Computed properties of Hf2V3Co (R-3m)

The starting structure is a calculated one from the Alexandria database (agm005848191).

r2SCAN: meta-GGA DFT (VASP), gave the structure
PBEsol: plane-wave DFT (VASP), relaxed for itself
MACE-MPA-0: machine-learned potential, relaxed for itself
SCAN+rVV10: meta-GGA DFT (VASP), at the r2SCAN geometry

Computing times, on virtual CPUs of a shared AMD EPYC server
Method | k-points | One run
r2SCAN (VASP) | 8×8×8 | 4.7 min on 4 CPUs
PBEsol (VASP) | 8×8×8 | 3.1 min on 1 CPU
SCAN+rVV10 (VASP) | 8×8×8 | 12 min on 2 CPUs
SCAN (VASP) | 8×8×8 | 12 min on 2 CPUs
MACE-MPA-0 | n/a | under 1 s on 1 CPU
One run is the wall time to compute the 6-atom cell from scratch, at fixed geometry with those k-points, plus any analysis of its bands, orbitals and charges, which differs between methods.

The properties listed below are for a state with no moment on Co. SCAN+rVV10 is the meta-GGA SCAN with nonlocal correlation for dispersion forces. The density of states is a broadened average over interpolated bands, and can be 20% or more from the value at the Fermi level itself. The k-mesh alone can make changes of about 3% in the density of states, so its trend here is hardly resolved.

Formation energy (eV/atom): r2SCAN gives −0.163, PBEsol gives −0.203, MACE-MPA-0 gives −0.155
Volume per atom (Å³): r2SCAN gives 15.42, PBEsol gives 15.04, MACE-MPA-0 gives 15.61
Bulk modulus (GPa): MACE-MPA-0 gives 154
Density of states at E_F (states/eV per atom): r2SCAN gives 0.64, PBEsol gives 0.84, SCAN+rVV10 gives 0.71

It has no band gap in r2SCAN.

At 0 K, MACE-MPA-0 finds no imaginary vibration in a supercell of 48 atoms.

data_Hf2V3Co
_symmetry_space_group_name_H-M 'R-3m'
_symmetry_Int_Tables_number 166
_cell_length_a 5.096
_cell_length_b 5.096
_cell_length_c 12.337
_cell_angle_alpha 90
_cell_angle_beta 90
_cell_angle_gamma 120
loop_
_atom_site_label
_atom_site_fract_x
_atom_site_fract_y
_atom_site_fract_z
V1 0 0.5 0.5
Co1 0 0 0
Hf1 0 0 0.3744